Relaxed structures: LiAlSe2

Films of LiAlSe2 with (010) faces were cut to different thicknesses. Each has the bulk's composition, and bare surfaces. The in-plane lattice was held at the bulk's, and all atoms relaxed.

LiAlSe2 (Pna21), relaxed in HSE06:
{"group": "Pna2_1", "cell": {"a": 6.859, "b": 8.281, "c": 6.557}, "sites": [["Al", "4a", 0.0731, 0.6261, 0.0033], ["Li", "4a", 0.0868, 0.1221, 0.9999], ["Se", "4a", 0.0646, 0.6162, 0.3692], ["Se", "4a", 0.0946, 0.1367, 0.3899]]}

LiAlSe2 (Pna21), relaxed in PBEsol:
{"group": "Pna2_1", "cell": {"a": 6.827, "b": 8.255, "c": 6.52}, "sites": [["Al", "4a", 0.0737, 0.626, 0.0035], ["Li", "4a", 0.087, 0.1212, 0.9992], ["Se", "4a", 0.0648, 0.6181, 0.3716], ["Se", "4a", 0.0928, 0.1355, 0.388]]}

The (010) surface of LiAlSe2 (Pna21), 4.1 Å film, relaxed in HSE06:
8
Lattice="6.5573 0 0 0 6.8589 0 0 0 15.1772" pbc="T T F"
Se 1.451 3.358 6.51
Se 4.246 6.788 6.51
Al 2.849 1.644 7.589
Li 6.127 1.644 7.589
Al 2.849 5.073 7.589
Li 6.127 5.073 7.589
Se 4.246 3.358 8.667
Se 1.451 6.788 8.667

The (010) surface of LiAlSe2 (Pna21), 4.1 Å film, relaxed in PBEsol:
8
Lattice="6.5203 0 0 0 6.8268 0 0 0 15.1772" pbc="T T F"
Se 1.431 3.343 6.5
Se 4.235 6.756 6.5
Al 2.833 1.636 7.589
Li 6.093 1.636 7.589
Al 2.833 5.049 7.589
Li 6.093 5.05 7.589
Se 4.235 3.343 8.677
Se 1.431 6.756 8.677

The (010) surface of LiAlSe2 (Pna21), 4.1 Å film, relaxed in r2SCAN:
8
Lattice="6.562 0 0 0 6.8564 0 0 0 15.1772" pbc="T T F"
Se 1.45 3.357 6.509
Se 4.252 6.785 6.509
Al 2.851 1.643 7.589
Li 6.132 1.643 7.589
Al 2.851 5.071 7.589
Li 6.132 5.071 7.589
Se 4.252 3.357 8.668
Se 1.45 6.785 8.668

The (010) surface of LiAlSe2 (Pna21), 8.3 Å film, relaxed in HSE06:
16
Lattice="6.5573 0 0 0 6.8589 0 0 0 19.3043" pbc="T T F"
Se 0.928 3.662 6.212
Se 3.994 6.243 6.62
Li 6.517 5.855 6.78
Al 2.92 4.203 7.086
Li 0.129 2.846 8.429
Al 3.309 0.524 8.599
Se 4.093 2.806 8.587
Se 0.901 0.413 8.681
Se 4.18 6.446 10.624
Se 0.815 4.053 10.717
Al 0.03 6.335 10.705
Li 3.408 4.013 10.875
Al 6.198 2.656 12.218
Li 3.238 1.004 12.524
Se 0.715 0.616 12.684
Se 4.207 3.197 13.092

The (010) surface of LiAlSe2 (Pna21), 8.3 Å film, relaxed in PBEsol:
16
Lattice="6.5203 0 0 0 6.8268 0 0 0 19.3043" pbc="T T F"
Se 0.916 3.621 6.219
Se 3.967 6.237 6.609
Li 6.478 5.819 6.786
Al 2.892 4.202 7.119
Li 0.139 2.845 8.446
Al 3.294 0.529 8.605
Se 4.092 2.808 8.614
Se 0.883 0.42 8.671
Se 4.143 6.407 10.633
Se 0.832 4.018 10.69
Al 0.033 6.298 10.7
Li 3.399 3.982 10.859
Al 6.152 2.624 12.185
Li 3.218 1.008 12.518
Se 0.707 0.589 12.695
Se 4.176 3.206 13.086

The (010) surface of LiAlSe2 (Pna21), 8.3 Å film, relaxed in r2SCAN:
16
Lattice="6.562 0 0 0 6.8564 0 0 0 19.3043" pbc="T T F"
Se 0.929 3.662 6.21
Se 3.992 6.245 6.618
Li 6.531 5.88 6.747
Al 2.925 4.2 7.075
Li 0.127 2.851 8.435
Al 3.307 0.526 8.599
Se 4.096 2.806 8.578
Se 0.9 0.417 8.685
Se 4.181 6.439 10.62
Se 0.815 4.051 10.726
Al 0.026 6.331 10.705
Li 3.408 4.005 10.87
Al 6.206 2.656 12.229
Li 3.25 0.976 12.557
Se 0.711 0.611 12.686
Se 4.21 3.195 13.094

The (010) surface of LiAlSe2 (Pna21), 12.4 Å film, relaxed in HSE06:
24
Lattice="6.5573 0 0 0 6.8589 0 0 0 23.4314" pbc="T T F"
Se 0.876 3.69 6.234
Se 3.962 6.268 6.597
Li 6.483 5.89 6.794
Al 2.89 4.225 7.053
Se 4.083 2.822 8.531
Li 0.113 2.883 8.482
Al 3.293 0.546 8.585
Se 0.891 0.452 8.688
Se 4.186 6.441 10.588
Li 3.335 4.047 10.704
Se 0.765 4.089 10.749
Al 0.032 6.376 10.708
Li 3.335 0.618 12.728
Se 0.765 0.659 12.682
Al 0.032 2.947 12.723
Se 4.186 3.012 12.843
Se 0.891 3.881 14.744
Al 3.293 3.975 14.846
Li 0.113 6.312 14.949
Se 4.083 6.251 14.901
Al 2.89 0.795 16.379
Li 6.483 2.461 16.637
Se 3.962 2.838 16.834
Se 0.876 0.26 17.197

The (010) surface of LiAlSe2 (Pna21), 12.4 Å film, relaxed in PBEsol:
24
Lattice="6.5203 0 0 0 6.8268 0 0 0 23.4314" pbc="T T F"
Se 0.858 3.646 6.25
Se 3.933 6.26 6.59
Li 6.441 5.852 6.808
Al 2.862 4.221 7.088
Li 0.125 2.879 8.507
Al 3.278 0.55 8.594
Se 4.082 2.822 8.557
Se 0.872 0.455 8.685
Se 4.15 6.402 10.601
Li 3.323 4.021 10.702
Se 0.775 4.056 10.739
Al 0.034 6.342 10.712
Se 0.775 0.642 12.692
Li 3.323 0.608 12.73
Al 0.034 2.928 12.719
Se 4.15 2.989 12.83
Se 0.872 3.869 14.747
Al 3.278 3.963 14.837
Se 4.082 6.235 14.875
Li 0.125 6.292 14.925
Al 2.862 0.807 16.344
Li 6.441 2.438 16.623
Se 3.933 2.846 16.841
Se 0.858 0.233 17.181

The (010) surface of LiAlSe2 (Pna21), 12.4 Å film, relaxed in r2SCAN:
24
Lattice="6.562 0 0 0 6.8564 0 0 0 23.4314" pbc="T T F"
Se 0.879 3.686 6.23
Se 3.962 6.266 6.597
Li 6.499 5.911 6.761
Al 2.896 4.218 7.043
Se 4.087 2.818 8.525
Li 0.111 2.885 8.485
Al 3.292 0.545 8.586
Se 0.891 0.453 8.692
Se 4.187 6.437 10.588
Li 3.336 4.04 10.7
Al 0.027 6.369 10.707
Se 0.763 4.082 10.751
Li 3.336 0.612 12.731
Se 0.763 0.654 12.68
Al 0.027 2.941 12.724
Se 4.187 3.009 12.844
Se 0.891 3.881 14.74
Al 3.292 3.973 14.846
Se 4.087 6.247 14.907
Li 0.111 6.313 14.947
Al 2.896 0.79 16.388
Li 6.499 2.483 16.671
Se 3.962 2.837 16.834
Se 0.879 0.258 17.201

The (010) surface of LiAlSe2 (Pna21), 16.5 Å film, relaxed in HSE06:
32
Lattice="6.5573 0 0 0 6.8589 0 0 0 27.5586" pbc="T T F"
Se 0.865 3.663 6.224
Se 3.95 6.242 6.599
Li 6.471 5.864 6.774
Al 2.876 4.199 7.05
Se 4.066 2.797 8.531
Li 0.096 2.86 8.471
Al 3.276 0.521 8.585
Se 0.872 0.428 8.666
Se 4.165 6.425 10.595
Li 3.323 4.027 10.706
Se 0.751 4.069 10.737
Al 0.01 6.355 10.684
Se 0.764 0.643 12.644
Al 0.029 2.925 12.715
Li 3.32 0.593 12.768
Se 4.188 2.979 12.842
Se 0.909 3.879 14.717
Al 3.308 3.934 14.844
Li 0.042 6.266 14.79
Se 4.043 6.216 14.914
Se 4.03 2.79 16.822
Al 3.289 0.504 16.875
Li 0.044 2.832 16.853
Se 0.886 0.434 16.963
Se 4.151 6.431 18.893
Se 0.787 4.062 19.027
Al 6.555 6.338 18.973
Li 3.375 3.999 19.087
Al 6.155 2.66 20.509
Li 3.192 0.994 20.784
Se 0.671 0.617 20.959
Se 4.143 3.196 21.335

The (010) surface of LiAlSe2 (Pna21), 16.5 Å film, relaxed in PBEsol:
32
Lattice="6.5203 0 0 0 6.8268 0 0 0 27.5586" pbc="T T F"
Se 0.847 3.62 6.245
Se 3.921 6.234 6.601
Li 6.429 5.826 6.793
Al 2.846 4.196 7.093
Li 0.106 2.857 8.502
Al 3.259 0.526 8.603
Se 4.064 2.798 8.565
Se 0.852 0.433 8.668
Se 4.128 6.389 10.618
Se 0.761 4.038 10.732
Li 3.309 4.004 10.71
Al 0.011 6.322 10.693
Se 0.775 0.627 12.659
Al 0.033 2.907 12.716
Li 3.309 0.588 12.776
Se 4.154 2.961 12.834
Se 0.894 3.866 14.725
Al 3.293 3.92 14.842
Li 0.049 6.239 14.783
Se 4.035 6.2 14.9
Li 0.049 2.823 16.848
Se 4.021 2.789 16.826
Se 0.867 0.437 16.941
Al 3.271 0.505 16.866
Se 4.112 6.394 18.891
Se 0.803 4.029 18.994
Al 6.519 6.301 18.956
Li 3.367 3.97 19.056
Al 6.106 2.631 20.466
Li 3.169 1.001 20.765
Se 0.661 0.592 20.958
Se 4.107 3.207 21.313

The (010) surface of LiAlSe2 (Pna21), 16.5 Å film, relaxed in r2SCAN:
32
Lattice="6.562 0 0 0 6.8564 0 0 0 27.5586" pbc="T T F"
Se 0.869 3.66 6.219
Se 3.95 6.24 6.599
Li 6.488 5.886 6.741
Al 2.882 4.194 7.04
Se 4.071 2.795 8.525
Li 0.095 2.863 8.474
Al 3.276 0.52 8.586
Se 0.873 0.43 8.67
Se 4.167 6.422 10.595
Li 3.324 4.021 10.702
Se 0.75 4.064 10.74
Al 0.007 6.349 10.683
Se 0.763 0.64 12.643
Al 0.026 2.921 12.716
Li 3.32 0.591 12.768
Se 4.19 2.979 12.843
Se 0.909 3.877 14.716
Al 3.307 3.936 14.842
Li 0.039 6.266 14.79
Se 4.044 6.216 14.915
Se 4.031 2.792 16.819
Al 3.288 0.507 16.875
Li 0.043 2.835 16.856
Se 0.886 0.434 16.964
Se 4.154 6.427 18.889
Se 0.79 4.062 19.034
Al 6.557 6.336 18.973
Li 3.376 3.994 19.085
Al 6.163 2.663 20.518
Li 3.207 0.971 20.817
Se 0.669 0.616 20.96
Se 4.15 3.196 21.339
